Crystal record: Rb2VCl3F (Immm)

The starting structure is a calculated one from the Alexandria database (agm004760021).

Method
We optimised the atoms and lattice with plane-wave HSE06 in our DFT code, keeping the symmetry. For comparison we relaxed it with r2SCAN (our DFT code) and the machine-learned potential MACE-MPA-0.

Computing times, on virtual CPUs of a shared AMD EPYC server
Method | k-points | One run
HSE06 (our DFT code) | 6×6×6 | 65 s on 6 CPUs
r2SCAN (our DFT code) | 6×6×6 | 97 s on 1 CPU
r2SCAN+D3(BJ)-ATM (our DFT code) | 6×6×6 | 45 s on 1 CPU
HISS (our DFT code) | 3×3×3 | 61 s on 1 CPU
MACE-MPA-0 | n/a | under 1 s on 1 CPU
PBEsol+DMFT (w2dynamics) | 8×8×8 | not given
One run is the wall time to compute the 7-atom cell from scratch, at fixed geometry with those k-points, plus any analysis of its bands, orbitals and charges, which differs between methods. DMFT's k-points and times are for primitive cells, which can have fewer atoms, and one run covers its bands and all the iterations of its loop.

Bulk Rb2VCl3F was computed with parallel spins. At its relaxed geometry under PBEsol, the lower of two antiparallel starts ends about 55 meV per magnetic atom lower, so the moment, gap and stability given are not the ground state's.

Structure
The crystal is orthorhombic (Immm). Its primitive cell in JSON:
{"lattice_angstrom": [[-4.228, 0.0, 0.0], [0.0, 5.0996, 0.0], [2.114, -2.5498, -8.3491]], "species": ["F", "Cl", "Cl", "Cl", "V", "Rb", "Rb"], "fractional": [[0.5, 0.0, 0.0], [0.0, 0.5, 0.0], [0.8479, 0.8479, 0.6958], [0.1521, 0.1521, 0.3042], [0.0, 0.0, 0.0], [0.646, 0.646, 0.2919], [0.354, 0.354, 0.7081]]}

Properties
Property | Method and value
Band gap (eV) | HSE06 gives 3.23, r2SCAN gives 1.33
Formation energy (eV/atom) | HSE06 gives −2.267, r2SCAN gives −2.288
Spin moment per atom (μB) | HSE06 gives 0.43, r2SCAN gives 0.43
Volume per atom (Å³) | HSE06 gives 25.72, r2SCAN gives 25.20, MACE-MPA-0 gives 26.58

The hybrid HISS in our DFT code disagrees on the band gap, giving 4.66 eV. Local-orbital AM05 in the program SIESTA disagrees on the band gap, giving 0.00 eV. Dynamical mean-field theory (PBEsol+DMFT in w2dynamics; U = 5.8 eV and J = 0.64 eV on V d; a static U of 4 eV on Cl p and 12 eV on F p) describes the paramagnet at 600 K. Such results depend on U and J, and a gap is typically 0.6 eV off. The paramagnet is an insulator, whose states are 91% V d just below the gap and 88% just above. It has a gap of about 3.3 eV and unscreened d moments of up to 3.0 μB.

Stability
At 0 K, PBEsol in our DFT code finds no imaginary vibration at the zone centre, though MACE-MPA-0 finds a vibration that is very soft or unstable.